Relaxed structures: Pb3S2Te

In Pb3S2Te, one Pb atom in 18 (site 1 of 2) was replaced by Ag or In. All runs used one cell of 36 atoms, in which the atoms and the lattice relaxed.

Pb3S2Te (C2/c), relaxed in BEEF-vdW (VASP):
{"group": "C2/c", "cell": {"a": 7.639, "b": 13.388, "c": 7.683, "beta": 110.0}, "sites": [["Pb", "4c", 0.25, 0.25, 0], ["Pb", "8f", 0.2287, 0.0932, 0.5082], ["S", "4e", 0, 0.0885, 0.75], ["S", "4e", 0, 0.2601, 0.25], ["Te", "4e", 0, 0.4246, 0.75]]}

Pb3S2Te (C2/c), relaxed in r2SCAN+rVV10 (our DFT code):
{"group": "C2/c", "cell": {"a": 7.466, "b": 13.135, "c": 7.535, "beta": 110.16}, "sites": [["Pb", "4c", 0.25, 0.25, 0], ["Pb", "8f", 0.2265, 0.093, 0.505], ["S", "4e", 0, 0.0884, 0.75], ["S", "4e", 0, 0.2617, 0.25], ["Te", "4e", 0, 0.4254, 0.75]]}

Ag substituting for Pb (site 1 of 2) in Pb3S2Te (C2/c), 1 in 18, relaxed in r2SCAN (our DFT code):
{"group": "P-1", "cell": {"a": 9.636, "b": 9.762, "c": 12.394, "alpha": 71.88, "beta": 71.08, "gamma": 84.43}, "sites": [["Ag", "1c", 0, 0.5, 0], ["Pb", "1g", 0, 0.5, 0.5], ["Pb", "2i", 0.0004, 0.8118, 0.6845], ["Pb", "2i", 0.0176, 0.8307, 0.145], ["Pb", "2i", 0.3182, 0.5111, 0.1787], ["Pb", "2i", 0.3244, 0.8342, 0.8225], ["Pb", "2i", 0.3247, 0.516, 0.6505], ["Pb", "2i", 0.3296, 0.1583, 0.0154], ["Pb", "2i", 0.3341, 0.8422, 0.3208], ["Pb", "2i", 0.3482, 0.1743, 0.4811], ["S", "2i", 0.004, 0.4988, 0.2589], ["S", "2i", 0.004, 0.1415, 0.0889], ["S", "2i", 0.3211, 0.8352, 0.5944], ["S", "2i", 0.3377, 0.4918, 0.4189], ["S", "2i", 0.3444, 0.8223, 0.0933], ["S", "2i", 0.345, 0.157, 0.2487], ["Te", "2i", 0.0081, 0.1586, 0.5815], ["Te", "2i", 0.3017, 0.4929, 0.929], ["Te", "2i", 0.3246, 0.1744, 0.7494]]}

Ag substituting for Pb (site 1 of 2) in Pb3S2Te (C2/c), 1 in 18, relaxed in PBEsol (our DFT code):
{"group": "P-1", "cell": {"a": 9.501, "b": 9.622, "c": 12.201, "alpha": 71.4, "beta": 71.13, "gamma": 84.24}, "sites": [["Ag", "1c", 0, 0.5, 0], ["Pb", "1g", 0, 0.5, 0.5], ["Pb", "2i", 0.0035, 0.189, 0.3123], ["Pb", "2i", 0.0205, 0.8266, 0.1471], ["Pb", "2i", 0.324, 0.5011, 0.1787], ["Pb", "2i", 0.3248, 0.517, 0.6518], ["Pb", "2i", 0.3258, 0.8325, 0.8285], ["Pb", "2i", 0.3292, 0.151, 0.0169], ["Pb", "2i", 0.3345, 0.8289, 0.327], ["Pb", "2i", 0.3497, 0.166, 0.4825], ["S", "2i", 0.0004, 0.1464, 0.0882], ["S", "2i", 0.0033, 0.502, 0.2548], ["S", "2i", 0.3233, 0.8414, 0.5876], ["S", "2i", 0.3366, 0.5005, 0.4164], ["S", "2i", 0.3416, 0.1642, 0.2484], ["S", "2i", 0.3475, 0.8236, 0.0866], ["Te", "2i", 0.0077, 0.1565, 0.5825], ["Te", "2i", 0.3024, 0.4914, 0.9276], ["Te", "2i", 0.3229, 0.1758, 0.7493]]}

Ag substituting for Pb (site 1 of 2) in Pb3S2Te (C2/c), 1 in 18, relaxed in BEEF-vdW (VASP):
{"group": "P-1", "cell": {"a": 9.773, "b": 9.916, "c": 12.592, "alpha": 72.22, "beta": 71.26, "gamma": 84.64}, "sites": [["Ag", "1c", 0, 0.5, 0], ["Pb", "1g", 0, 0.5, 0.5], ["Pb", "2i", 0.0026, 0.8109, 0.6831], ["Pb", "2i", 0.0173, 0.8328, 0.1441], ["Pb", "2i", 0.3161, 0.5143, 0.1784], ["Pb", "2i", 0.3264, 0.5163, 0.6497], ["Pb", "2i", 0.3269, 0.8345, 0.8212], ["Pb", "2i", 0.3281, 0.1588, 0.0152], ["Pb", "2i", 0.3339, 0.8472, 0.3191], ["Pb", "2i", 0.348, 0.1776, 0.481], ["S", "2i", 0.0047, 0.4972, 0.261], ["S", "2i", 0.0061, 0.1381, 0.0895], ["S", "2i", 0.321, 0.8322, 0.5951], ["S", "2i", 0.3389, 0.4894, 0.4194], ["S", "2i", 0.3428, 0.8228, 0.0938], ["S", "2i", 0.347, 0.1568, 0.2483], ["Te", "2i", 0.0085, 0.1591, 0.5812], ["Te", "2i", 0.301, 0.4931, 0.9296], ["Te", "2i", 0.3255, 0.174, 0.7494]]}

Ag substituting for Pb (site 1 of 2) in Pb3S2Te (C2/c), 1 in 18, relaxed in r2SCAN+rVV10 (our DFT code):
{"group": "P-1", "cell": {"a": 9.575, "b": 9.688, "c": 12.285, "alpha": 71.43, "beta": 71.1, "gamma": 84.3}, "sites": [["Ag", "1c", 0, 0.5, 0], ["Pb", "1g", 0, 0.5, 0.5], ["Pb", "2i", 0.0027, 0.1885, 0.313], ["Pb", "2i", 0.0189, 0.8272, 0.1466], ["Pb", "2i", 0.3226, 0.5043, 0.1787], ["Pb", "2i", 0.3247, 0.5165, 0.6513], ["Pb", "2i", 0.3247, 0.8332, 0.8267], ["Pb", "2i", 0.3301, 0.1539, 0.0163], ["Pb", "2i", 0.334, 0.8322, 0.3257], ["Pb", "2i", 0.3491, 0.1676, 0.482], ["S", "2i", 0.0009, 0.1464, 0.088], ["S", "2i", 0.0031, 0.5015, 0.2559], ["S", "2i", 0.3228, 0.841, 0.5897], ["S", "2i", 0.3366, 0.4992, 0.4169], ["S", "2i", 0.3419, 0.1615, 0.2488], ["S", "2i", 0.3464, 0.8233, 0.089], ["Te", "2i", 0.0076, 0.1575, 0.5821], ["Te", "2i", 0.3043, 0.4924, 0.9273], ["Te", "2i", 0.3237, 0.1756, 0.7493]]}

Ag substituting for Pb (site 1 of 2) in Pb3S2Te (C2/c), 1 in 18, relaxed in HSE06 (our DFT code):
{"group": "P-1", "cell": {"a": 9.608, "b": 9.763, "c": 12.343, "alpha": 72.43, "beta": 71.47, "gamma": 84.69}, "sites": [["Ag", "1c", 0, 0.5, 0], ["Pb", "1g", 0, 0.5, 0.5], ["Pb", "2i", 0.0008, 0.1886, 0.3166], ["Pb", "2i", 0.0167, 0.8348, 0.1461], ["Pb", "2i", 0.3175, 0.5152, 0.179], ["Pb", "2i", 0.3226, 0.5161, 0.6521], ["Pb", "2i", 0.3242, 0.8342, 0.8226], ["Pb", "2i", 0.3294, 0.1588, 0.0145], ["Pb", "2i", 0.333, 0.8485, 0.3211], ["Pb", "2i", 0.3513, 0.1803, 0.4797], ["S", "2i", 0.004, 0.1399, 0.0891], ["S", "2i", 0.0045, 0.4975, 0.2605], ["S", "2i", 0.3193, 0.8315, 0.5967], ["S", "2i", 0.337, 0.4898, 0.4192], ["S", "2i", 0.3415, 0.8224, 0.0955], ["S", "2i", 0.3447, 0.1553, 0.2488], ["Te", "2i", 0.0098, 0.1595, 0.5813], ["Te", "2i", 0.3029, 0.4925, 0.9282], ["Te", "2i", 0.326, 0.1731, 0.7492]]}

In substituting for Pb (site 1 of 2) in Pb3S2Te (C2/c), 1 in 18, relaxed in r2SCAN (our DFT code) (doubtful):
{"group": "P-1", "cell": {"a": 9.77, "b": 9.847, "c": 12.396, "alpha": 70.8, "beta": 71.08, "gamma": 85.21}, "sites": [["In", "1c", 0, 0.5, 0], ["Pb", "1g", 0, 0.5, 0.5], ["Pb", "2i", 0.0099, 0.1807, 0.3176], ["Pb", "2i", 0.019, 0.8161, 0.1457], ["Pb", "2i", 0.3188, 0.8336, 0.8224], ["Pb", "2i", 0.3218, 0.5142, 0.6486], ["Pb", "2i", 0.3276, 0.4896, 0.1792], ["Pb", "2i", 0.3378, 0.8169, 0.3218], ["Pb", "2i", 0.3421, 0.1488, 0.0165], ["Pb", "2i", 0.347, 0.1521, 0.4856], ["S", "2i", 0.0044, 0.4893, 0.7507], ["S", "2i", 0.0127, 0.8076, 0.919], ["S", "2i", 0.3263, 0.1781, 0.2504], ["S", "2i", 0.3274, 0.8474, 0.5872], ["S", "2i", 0.3278, 0.5127, 0.4152], ["S", "2i", 0.3532, 0.8252, 0.0863], ["Te", "2i", 0.0027, 0.1582, 0.5866], ["Te", "2i", 0.3167, 0.1785, 0.7521], ["Te", "2i", 0.3257, 0.4932, 0.9207]]}

In substituting for Pb (site 1 of 2) in Pb3S2Te (C2/c), 1 in 18, relaxed in PBEsol (our DFT code):
{"group": "P-1", "cell": {"a": 9.519, "b": 9.642, "c": 12.207, "alpha": 70.94, "beta": 72.12, "gamma": 84.94}, "sites": [["In", "1c", 0, 0.5, 0], ["Pb", "1g", 0, 0.5, 0.5], ["Pb", "2i", 0.0011, 0.1861, 0.3159], ["Pb", "2i", 0.0219, 0.8291, 0.1464], ["Pb", "2i", 0.3225, 0.5024, 0.1818], ["Pb", "2i", 0.3323, 0.8353, 0.8309], ["Pb", "2i", 0.333, 0.1473, 0.0181], ["Pb", "2i", 0.3347, 0.519, 0.6492], ["Pb", "2i", 0.3357, 0.8356, 0.332], ["Pb", "2i", 0.3505, 0.1646, 0.4835], ["S", "2i", 0.0013, 0.5142, 0.2439], ["S", "2i", 0.0055, 0.8079, 0.9206], ["S", "2i", 0.3234, 0.8435, 0.5835], ["S", "2i", 0.332, 0.503, 0.4176], ["S", "2i", 0.3358, 0.1649, 0.251], ["S", "2i", 0.349, 0.82, 0.0834], ["Te", "2i", 0.0068, 0.1566, 0.5863], ["Te", "2i", 0.319, 0.1777, 0.7519], ["Te", "2i", 0.3208, 0.4909, 0.9245]]}

In substituting for Pb (site 1 of 2) in Pb3S2Te (C2/c), 1 in 18, relaxed in BEEF-vdW (VASP):
{"group": "P-1", "cell": {"a": 9.874, "b": 9.98, "c": 12.603, "alpha": 70.98, "beta": 71.44, "gamma": 84.63}, "sites": [["In", "1c", 0, 0.5, 0], ["Pb", "1g", 0, 0.5, 0.5], ["Pb", "2i", 0.0101, 0.1805, 0.317], ["Pb", "2i", 0.0172, 0.824, 0.1474], ["Pb", "2i", 0.3161, 0.8385, 0.822], ["Pb", "2i", 0.32, 0.4882, 0.1791], ["Pb", "2i", 0.3223, 0.517, 0.6469], ["Pb", "2i", 0.3358, 0.8158, 0.3218], ["Pb", "2i", 0.3418, 0.1481, 0.0155], ["Pb", "2i", 0.3475, 0.1532, 0.4845], ["S", "2i", 0.0034, 0.4917, 0.7468], ["S", "2i", 0.0087, 0.8319, 0.9155], ["S", "2i", 0.3266, 0.1784, 0.2495], ["S", "2i", 0.3282, 0.8471, 0.5884], ["S", "2i", 0.3295, 0.5113, 0.4162], ["S", "2i", 0.3489, 0.8289, 0.0874], ["Te", "2i", 0.0039, 0.1584, 0.5841], ["Te", "2i", 0.3201, 0.181, 0.75], ["Te", "2i", 0.3251, 0.4956, 0.922]]}

In substituting for Pb (site 1 of 2) in Pb3S2Te (C2/c), 1 in 18, relaxed in r2SCAN+rVV10 (our DFT code):
{"group": "P-1", "cell": {"a": 9.667, "b": 9.725, "c": 12.308, "alpha": 71.02, "beta": 71.25, "gamma": 85.02}, "sites": [["In", "1c", 0, 0.5, 0], ["Pb", "1g", 0, 0.5, 0.5], ["Pb", "2i", 0.0064, 0.1836, 0.3163], ["Pb", "2i", 0.0197, 0.8251, 0.1458], ["Pb", "2i", 0.3243, 0.8346, 0.8241], ["Pb", "2i", 0.3251, 0.4949, 0.1796], ["Pb", "2i", 0.3262, 0.5164, 0.6483], ["Pb", "2i", 0.3365, 0.8238, 0.3236], ["Pb", "2i", 0.3372, 0.149, 0.0173], ["Pb", "2i", 0.3484, 0.1582, 0.4841], ["S", "2i", 0.0034, 0.4883, 0.7518], ["S", "2i", 0.0076, 0.8151, 0.9189], ["S", "2i", 0.324, 0.8457, 0.5873], ["S", "2i", 0.3303, 0.508, 0.4155], ["S", "2i", 0.333, 0.1705, 0.2499], ["S", "2i", 0.35, 0.8217, 0.087], ["Te", "2i", 0.0052, 0.1575, 0.5854], ["Te", "2i", 0.3192, 0.1777, 0.7512], ["Te", "2i", 0.326, 0.4921, 0.9209]]}

In substituting for Pb (site 1 of 2) in Pb3S2Te (C2/c), 1 in 18, relaxed in HSE06 (our DFT code):
{"group": "P-1", "cell": {"a": 9.755, "b": 9.832, "c": 12.325, "alpha": 71.04, "beta": 71.3, "gamma": 85.28}, "sites": [["In", "1c", 0, 0.5, 0], ["Pb", "1g", 0, 0.5, 0.5], ["Pb", "2i", 0.0106, 0.1799, 0.3172], ["Pb", "2i", 0.0192, 0.8143, 0.1478], ["Pb", "2i", 0.3184, 0.8342, 0.8234], ["Pb", "2i", 0.3198, 0.5146, 0.6501], ["Pb", "2i", 0.3268, 0.4887, 0.1804], ["Pb", "2i", 0.3384, 0.8161, 0.3228], ["Pb", "2i", 0.3422, 0.1496, 0.0154], ["Pb", "2i", 0.3462, 0.1515, 0.4866], ["S", "2i", 0.0039, 0.4904, 0.7505], ["S", "2i", 0.0123, 0.8082, 0.9185], ["S", "2i", 0.3265, 0.1776, 0.2503], ["S", "2i", 0.3269, 0.5121, 0.4156], ["S", "2i", 0.3281, 0.8474, 0.588], ["S", "2i", 0.353, 0.8262, 0.0873], ["Te", "2i", 0.0019, 0.1589, 0.5868], ["Te", "2i", 0.3167, 0.1784, 0.7521], ["Te", "2i", 0.3242, 0.4938, 0.9208]]}
